Relaxed structures: Cd5Zn3SSe7

One point defect at a time was put into Cd5Zn3SSe7: Zn vacancy (site 3 of 3); Se vacancy (site 2 of 7). The perfect cell has 48 atoms. Its lattice was held, and the atoms relaxed.

Cd5Zn3SSe7 (R3m), relaxed in r2SCAN:
{"group": "R3m", "cell": {"a": 4.177, "c": 82.733}, "sites": [["Cd", "3a", 0, 0, 0.0039], ["Cd", "3a", 0, 0, 0.2488], ["Cd", "3a", 0, 0, 0.3781], ["Cd", "3a", 0, 0, 0.6264], ["Cd", "3a", 0, 0, 0.8713], ["S", "3a", 0, 0, 0.0346], ["Se", "3a", 0, 0, 0.154], ["Se", "3a", 0, 0, 0.2807], ["Se", "3a", 0, 0, 0.4102], ["Se", "3a", 0, 0, 0.5257], ["Se", "3a", 0, 0, 0.6583], ["Se", "3a", 0, 0, 0.7821], ["Se", "3a", 0, 0, 0.9031], ["Zn", "3a", 0, 0, 0.1243], ["Zn", "3a", 0, 0, 0.4961], ["Zn", "3a", 0, 0, 0.7525]]}

A neutral Zn vacancy (site 3 of 3) in Cd5Zn3SSe7 (R3m), 48-atom cell, relaxed in r2SCAN:
47
Lattice="6.2656 -3.6174 0 6.2656 3.6174 0 -2.0885 1.2058 27.5776" pbc="T T T"
Se 2.089 -1.206 0.669
Se 6.266 -1.206 0.667
Se 4.177 2.411 0.667
Cd 2.089 -1.206 3.302
Cd 6.265 -1.205 3.299
Cd 4.177 2.412 3.299
Se 4.178 -2.412 4.35
Se 2.088 1.206 4.35
Se 6.265 1.206 4.35
Cd 4.179 -2.413 6.989
Cd 2.085 1.205 6.989
Cd 6.265 1.209 6.989
Se -0.001 0 8.04
Se 4.176 0 8.03
Se 8.353 0.001 8.03
Cd -0.001 0.001 10.687
Cd 4.176 0 10.673
Cd 8.353 0.001 10.673
Se 2.091 -1.207 11.706
Se 6.265 -1.201 11.706
Se 4.172 2.41 11.706
Zn 2.088 -1.205 14.17
Zn 6.265 -1.206 14.17
Zn 4.177 2.412 14.17
Se 4.183 -2.415 14.891
Se 2.082 1.202 14.891
Se 6.265 1.214 14.891
Zn 4.215 -2.434 17.39
Zn 2.051 1.184 17.391
Zn 6.265 1.25 17.391
Se 4.177 0 18.029
Se 8.354 0 18.029
Se 0 0 18.125
Zn 4.177 0 20.539
Zn 8.354 0 20.539
Se 2.133 -1.231 21.14
Se 6.266 -1.157 21.14
Se 4.135 2.387 21.14
Cd 2.091 -1.207 23.76
Cd 6.266 -1.205 23.759
Cd 4.177 2.41 23.759
S 4.184 -2.415 24.67
S 2.084 1.202 24.669
S 6.267 1.211 24.669
Cd 4.178 -2.412 27.187
Cd 2.088 1.205 27.187
Cd 6.266 1.206 27.187

A neutral Zn vacancy (site 3 of 3) in Cd5Zn3SSe7 (R3m), 48-atom cell, relaxed in PBEsol:
47
Lattice="6.2204 -3.5913 0 6.2204 3.5913 0 -2.0735 1.1971 27.3519" pbc="T T T"
Se 6.222 -1.198 0.65
Se 4.148 2.393 0.65
Se 2.075 -1.198 0.651
Cd 2.074 -1.197 3.263
Cd 6.22 -1.197 3.262
Cd 4.147 2.394 3.262
Se 4.147 -2.394 4.306
Se 2.073 1.197 4.306
Se 6.22 1.197 4.306
Cd 4.147 -2.394 6.926
Cd 2.07 1.197 6.926
Cd 6.219 1.2 6.926
Se -0.001 0.001 7.967
Se 4.146 0.001 7.96
Se 8.293 0.001 7.96
Cd -0.002 0.001 10.595
Cd 4.145 0.001 10.585
Cd 8.292 0.001 10.585
Se 2.075 -1.198 11.61
Se 6.219 -1.193 11.61
Se 4.142 2.393 11.61
Zn 2.073 -1.197 14.066
Zn 6.219 -1.195 14.066
Zn 4.145 2.394 14.066
Se 4.154 -2.398 14.784
Se 2.064 1.193 14.784
Se 6.219 1.207 14.784
Zn 4.193 -2.421 17.271
Zn 2.026 1.171 17.272
Zn 6.22 1.251 17.272
Se 4.146 0 17.894
Se 8.293 0 17.894
Se -0.001 0 18.052
Zn 4.148 0 20.395
Zn 8.295 -0.001 20.395
Se 2.085 -1.204 20.954
Se 6.221 -1.187 20.953
Se 4.139 2.388 20.953
Cd 2.078 -1.2 23.555
Cd 6.223 -1.196 23.554
Cd 4.147 2.392 23.554
S 4.154 -2.398 24.453
S 2.071 1.193 24.453
S 6.223 1.201 24.453
Cd 4.149 -2.395 26.948
Cd 2.075 1.196 26.948
Cd 6.222 1.196 26.948

A neutral Se vacancy (site 2 of 7) in Cd5Zn3SSe7 (R3m), 48-atom cell, relaxed in r2SCAN:
47
Lattice="6.2656 -3.6174 0 6.2656 3.6174 0 -2.0885 1.2058 27.5776" pbc="T T T"
Se 6.266 -1.173 0.934
Se 4.207 2.395 0.939
Se 8.326 2.395 0.934
Cd 6.265 -0.801 3.614
Cd 4.539 2.203 3.62
Cd 8.003 2.209 3.614
Se 2.091 1.207 4.303
Se 10.443 1.203 4.303
Cd 6.264 1.207 6.269
Cd 4.176 -2.411 6.963
Cd 2.087 1.206 6.963
Se 4.309 0.078 7.79
Se 8.22 0.078 7.788
Se 6.264 3.464 7.79
Cd 4.226 0.029 10.461
Cd 8.304 0.029 10.46
Cd 6.265 3.561 10.461
Se 2.122 -1.186 11.52
Se 6.265 -1.245 11.52
Se 4.142 2.432 11.52
Zn 2.093 -1.202 13.993
Zn 6.265 -1.212 13.993
Zn 4.171 2.415 13.994
Se 4.177 -2.411 14.774
Se 2.088 1.206 14.774
Se 6.265 1.206 14.757
Zn 6.265 1.206 17.242
Zn 4.177 -2.411 17.253
Zn 2.088 1.206 17.253
Se 4.178 0.002 18.029
Se 8.353 0.001 18.029
Se 6.264 3.616 18.029
Zn 4.178 0.004 20.51
Zn 8.355 -0.001 20.51
Zn 6.263 3.615 20.51
Se 2.089 -1.205 21.288
Se 6.265 -1.206 21.288
Se 4.176 2.412 21.304
Cd 2.089 -1.206 23.973
Cd 6.266 -1.206 23.973
Cd 4.177 2.411 23.999
S 4.177 -2.402 24.878
S 2.081 1.201 24.878
S 6.274 1.201 24.878
Cd 4.176 -2.405 27.441
Cd 2.083 1.203 27.441
Cd 6.274 1.201 27.441

A neutral Se vacancy (site 2 of 7) in Cd5Zn3SSe7 (R3m), 48-atom cell, relaxed in PBEsol:
47
Lattice="6.2204 -3.5913 0 6.2204 3.5913 0 -2.0735 1.1971 27.3519" pbc="T T T"
Se 6.221 -1.165 0.942
Se 4.176 2.377 0.945
Se 8.267 2.377 0.942
Cd 6.22 -0.778 3.601
Cd 4.519 2.18 3.605
Cd 7.93 2.185 3.601
Se 2.075 1.198 4.26
Se 10.367 1.195 4.26
Cd 6.219 1.198 6.169
Cd 4.146 -2.393 6.898
Cd 2.072 1.198 6.898
Se 4.289 0.084 7.702
Se 8.149 0.084 7.701
Se 6.219 3.426 7.702
Cd 4.202 0.033 10.352
Cd 8.237 0.033 10.351
Cd 6.219 3.528 10.352
Se 2.112 -1.174 11.403
Se 6.219 -1.242 11.403
Se 4.106 2.418 11.404
Zn 2.078 -1.193 13.866
Zn 6.22 -1.203 13.866
Zn 4.14 2.398 13.867
Se 4.146 -2.394 14.645
Se 2.073 1.197 14.645
Se 6.22 1.197 14.626
Zn 4.147 -2.394 17.114
Zn 2.073 1.197 17.114
Zn 6.22 1.197 17.101
Se 4.148 0.002 17.886
Se 8.293 0.001 17.886
Se 6.219 3.589 17.886
Zn 4.148 0.004 20.358
Zn 8.296 -0.001 20.358
Zn 6.218 3.588 20.358
Se 2.074 -1.197 21.131
Se 6.221 -1.198 21.131
Se 4.146 2.395 21.148
Cd 2.074 -1.197 23.797
Cd 6.221 -1.198 23.797
Cd 4.148 2.394 23.824
S 4.148 -2.385 24.689
S 2.066 1.192 24.689
S 6.23 1.192 24.689
Cd 4.147 -2.391 27.229
Cd 2.07 1.195 27.229
Cd 6.226 1.194 27.229
